Relaxed structures: RbN2

Biaxial strain was applied to RbN2 in the (100) plane. Positive strain is tensile. The atoms and the rest of the lattice relaxed, so that the only stress is the imposed one.

RbN2 (I4/mmm), relaxed in LDA (Quantum ESPRESSO):
{"group": "I4/mmm", "cell": {"a": 4.155, "c": 6.708}, "sites": [["N", "4e", 0, 0, 0.4132], ["Rb", "2a", 0, 0, 0]]}

RbN2 (I4/mmm), -1.5% biaxial strain in the (100) plane, relaxed in PBEsol (VASP):
{"group": "Immm", "cell": {"a": 4.219, "b": 4.356, "c": 6.733}, "sites": [["N", "4i", 0, 0, 0.4129], ["Rb", "2a", 0, 0, 0]]}

RbN2 (I4/mmm), -1.5% biaxial strain in the (100) plane, relaxed in r2SCAN (VASP):
{"group": "Immm", "cell": {"a": 4.246, "b": 4.387, "c": 6.808}, "sites": [["N", "4i", 0, 0, 0.4141], ["Rb", "2a", 0, 0, 0]]}

RbN2 (I4/mmm), -1.5% biaxial strain in the (100) plane, relaxed in LDA (CP2K):
{"group": "Immm", "cell": {"a": 4.096, "b": 4.231, "c": 6.62}, "sites": [["N", "4i", 0, 0, 0.4115], ["Rb", "2a", 0, 0, 0]]}

RbN2 (I4/mmm), -0.75% biaxial strain in the (100) plane, relaxed in PBEsol (VASP):
{"group": "Immm", "cell": {"a": 4.251, "b": 4.32, "c": 6.785}, "sites": [["N", "4i", 0, 0, 0.4135], ["Rb", "2a", 0, 0, 0]]}

RbN2 (I4/mmm), -0.75% biaxial strain in the (100) plane, relaxed in r2SCAN (VASP):
{"group": "Immm", "cell": {"a": 4.278, "b": 4.35, "c": 6.86}, "sites": [["N", "4i", 0, 0, 0.4147], ["Rb", "2a", 0, 0, 0]]}

RbN2 (I4/mmm), -0.75% biaxial strain in the (100) plane, relaxed in LDA (CP2K):
{"group": "Immm", "cell": {"a": 4.127, "b": 4.196, "c": 6.67}, "sites": [["N", "4i", 0, 0, 0.4121], ["Rb", "2a", 0, 0, 0]]}

RbN2 (I4/mmm), +0.75% biaxial strain in the (100) plane, relaxed in PBEsol (VASP):
{"group": "Immm", "cell": {"a": 4.244, "b": 4.315, "c": 6.887}, "sites": [["N", "4i", 0, 0, 0.4147], ["Rb", "2a", 0, 0, 0]]}

RbN2 (I4/mmm), +0.75% biaxial strain in the (100) plane, relaxed in r2SCAN (VASP):
{"group": "Immm", "cell": {"a": 4.271, "b": 4.343, "c": 6.963}, "sites": [["N", "4i", 0, 0, 0.4159], ["Rb", "2a", 0, 0, 0]]}

RbN2 (I4/mmm), +0.75% biaxial strain in the (100) plane, relaxed in LDA (CP2K):
{"group": "Immm", "cell": {"a": 4.121, "b": 4.189, "c": 6.771}, "sites": [["N", "4i", 0, 0, 0.4133], ["Rb", "2a", 0, 0, 0]]}

RbN2 (I4/mmm), +1.5% biaxial strain in the (100) plane, relaxed in PBEsol (VASP):
{"group": "Immm", "cell": {"a": 4.206, "b": 4.347, "c": 6.938}, "sites": [["N", "4i", 0, 0, 0.4153], ["Rb", "2a", 0, 0, 0]]}

RbN2 (I4/mmm), +1.5% biaxial strain in the (100) plane, relaxed in LDA (Quantum ESPRESSO):
{"group": "Immm", "cell": {"a": 4.081, "b": 4.217, "c": 6.808}, "sites": [["N", "4i", 0, 0, 0.4144], ["Rb", "2a", 0, 0, 0]]}

RbN2 (I4/mmm), +1.5% biaxial strain in the (100) plane, relaxed in r2SCAN (VASP):
{"group": "Immm", "cell": {"a": 4.232, "b": 4.375, "c": 7.015}, "sites": [["N", "4i", 0, 0, 0.4165], ["Rb", "2a", 0, 0, 0]]}

RbN2 (I4/mmm), +1.5% biaxial strain in the (100) plane, other dimensions held, relaxed in PBEsol (VASP):
{"group": "Immm", "cell": {"a": 4.283, "b": 4.347, "c": 6.938}, "sites": [["N", "4i", 0, 0, 0.4153], ["Rb", "2a", 0, 0, 0]]}

RbN2 (I4/mmm), +1.5% biaxial strain in the (100) plane, other dimensions held, relaxed in r2SCAN (VASP):
{"group": "Immm", "cell": {"a": 4.311, "b": 4.375, "c": 7.015}, "sites": [["N", "4i", 0, 0, 0.4165], ["Rb", "2a", 0, 0, 0]]}

RbN2 (I4/mmm), +1.5% biaxial strain in the (100) plane, other dimensions held, relaxed in LDA (CP2K):
{"group": "Immm", "cell": {"a": 4.158, "b": 4.221, "c": 6.822}, "sites": [["N", "4i", 0, 0, 0.4139], ["Rb", "2a", 0, 0, 0]]}
